Relaxed structures: La2PdZnAs2O2

Biaxial strain was applied to La2PdZnAs2O2 in the (110) plane. Positive strain is tensile. The atoms and the rest of the lattice relaxed, so that the only stress is the imposed one.

La2PdZnAs2O2 (P-4m2), relaxed in HSE06:
{"group": "P-4m2", "cell": {"a": 4.061, "c": 9.12}, "sites": [["As", "2g", 0, 0.5, 0.8301], ["La", "2g", 0, 0.5, 0.3666], ["O", "1c", 0.5, 0.5, 0.5], ["O", "1d", 0, 0, 0.5], ["Pd", "1a", 0, 0, 0], ["Zn", "1b", 0.5, 0.5, 0]]}

La2PdZnAs2O2 (P-4m2), +0.8% biaxial strain in the (110) plane, relaxed in r2SCAN:
{"group": "C222", "cell": {"a": 5.77, "b": 5.856, "c": 8.982}, "sites": [["As", "4k", 0.25, 0.25, 0.8332], ["La", "4k", 0.25, 0.25, 0.365], ["O", "2c", 0, 0.5, 0.5], ["O", "2d", 0, 0, 0.5], ["Pd", "2a", 0, 0, 0], ["Zn", "2b", 0, 0.5, 0]]}

La2PdZnAs2O2 (P-4m2), +0.8% biaxial strain in the (110) plane, relaxed in PBEsol:
{"group": "C222", "cell": {"a": 5.717, "b": 5.801, "c": 8.808}, "sites": [["As", "4k", 0.25, 0.25, 0.8295], ["La", "4k", 0.25, 0.25, 0.3631], ["O", "2c", 0, 0.5, 0.5], ["O", "2d", 0, 0, 0.5], ["Pd", "2a", 0, 0, 0], ["Zn", "2b", 0, 0.5, 0]]}

La2PdZnAs2O2 (P-4m2), +0.8% biaxial strain in the (110) plane, relaxed in HSE06:
{"group": "C222", "cell": {"a": 5.707, "b": 5.789, "c": 9.195}, "sites": [["As", "4k", 0.25, 0.25, 0.8307], ["La", "4k", 0.25, 0.25, 0.3674], ["O", "2c", 0, 0.5, 0.5], ["O", "2d", 0, 0, 0.5], ["Pd", "2a", 0, 0, 0], ["Zn", "2b", 0, 0.5, 0]]}

La2PdZnAs2O2 (P-4m2), +1.6% biaxial strain in the (110) plane, relaxed in r2SCAN:
{"group": "C222", "cell": {"a": 5.733, "b": 5.902, "c": 9.053}, "sites": [["As", "4k", 0.25, 0.25, 0.8338], ["La", "4k", 0.25, 0.25, 0.3658], ["O", "2c", 0, 0.5, 0.5], ["O", "2d", 0, 0, 0.5], ["Pd", "2a", 0, 0, 0], ["Zn", "2b", 0, 0.5, 0]]}

La2PdZnAs2O2 (P-4m2), +1.6% biaxial strain in the (110) plane, relaxed in PBEsol:
{"group": "C222", "cell": {"a": 5.681, "b": 5.847, "c": 8.878}, "sites": [["As", "4k", 0.25, 0.25, 0.8302], ["La", "4k", 0.25, 0.25, 0.3639], ["O", "2c", 0, 0.5, 0.5], ["O", "2d", 0, 0, 0.5], ["Pd", "2a", 0, 0, 0], ["Zn", "2b", 0, 0.5, 0]]}

La2PdZnAs2O2 (P-4m2), +1.6% biaxial strain in the (110) plane, relaxed in HSE06:
{"group": "C222", "cell": {"a": 5.675, "b": 5.834, "c": 9.267}, "sites": [["As", "4k", 0.25, 0.25, 0.8315], ["La", "4k", 0.25, 0.25, 0.3683], ["O", "2c", 0, 0.5, 0.5], ["O", "2d", 0, 0, 0.5], ["Pd", "2a", 0, 0, 0], ["Zn", "2b", 0, 0.5, 0]]}

La2PdZnAs2O2 (P-4m2), +2.4% biaxial strain in the (110) plane, relaxed in r2SCAN:
{"group": "C222", "cell": {"a": 5.698, "b": 5.949, "c": 9.124}, "sites": [["As", "4k", 0.25, 0.25, 0.8344], ["La", "4k", 0.25, 0.25, 0.3666], ["O", "2c", 0, 0.5, 0.5], ["O", "2d", 0, 0, 0.5], ["Pd", "2a", 0, 0, 0], ["Zn", "2b", 0, 0.5, 0]]}

La2PdZnAs2O2 (P-4m2), +2.4% biaxial strain in the (110) plane, relaxed in PBEsol:
{"group": "C222", "cell": {"a": 5.648, "b": 5.893, "c": 8.947}, "sites": [["As", "4k", 0.25, 0.25, 0.8311], ["La", "4k", 0.25, 0.25, 0.3647], ["O", "2c", 0, 0.5, 0.5], ["O", "2d", 0, 0, 0.5], ["Pd", "2a", 0, 0, 0], ["Zn", "2b", 0, 0.5, 0]]}

La2PdZnAs2O2 (P-4m2), +2.4% biaxial strain in the (110) plane, relaxed in HSE06:
{"group": "C222", "cell": {"a": 5.645, "b": 5.88, "c": 9.34}, "sites": [["As", "4k", 0.25, 0.25, 0.8323], ["La", "4k", 0.25, 0.25, 0.3691], ["O", "2c", 0, 0.5, 0.5], ["O", "2d", 0, 0, 0.5], ["Pd", "2a", 0, 0, 0], ["Zn", "2b", 0, 0.5, 0]]}

La2PdZnAs2O2 (P-4m2), +2.4% biaxial strain in the (110) plane, other dimensions held, relaxed in r2SCAN:
{"group": "C222", "cell": {"a": 5.809, "b": 5.949, "c": 9.124}, "sites": [["As", "4k", 0.25, 0.25, 0.8361], ["La", "4k", 0.25, 0.25, 0.3678], ["O", "2c", 0, 0.5, 0.5], ["O", "2d", 0, 0, 0.5], ["Pd", "2a", 0, 0, 0], ["Zn", "2b", 0, 0.5, 0]]}

La2PdZnAs2O2 (P-4m2), +2.4% biaxial strain in the (110) plane, other dimensions held, relaxed in PBEsol:
{"group": "C222", "cell": {"a": 5.755, "b": 5.893, "c": 8.947}, "sites": [["As", "4k", 0.25, 0.25, 0.8327], ["La", "4k", 0.25, 0.25, 0.366], ["O", "2c", 0, 0.5, 0.5], ["O", "2d", 0, 0, 0.5], ["Pd", "2a", 0, 0, 0], ["Zn", "2b", 0, 0.5, 0]]}

La2PdZnAs2O2 (P-4m2), +2.4% biaxial strain in the (110) plane, other dimensions held, relaxed in HSE06:
{"group": "C222", "cell": {"a": 5.743, "b": 5.88, "c": 9.34}, "sites": [["As", "4k", 0.25, 0.25, 0.8333], ["La", "4k", 0.25, 0.25, 0.3702], ["O", "2c", 0, 0.5, 0.5], ["O", "2d", 0, 0, 0.5], ["Pd", "2a", 0, 0, 0], ["Zn", "2b", 0, 0.5, 0]]}
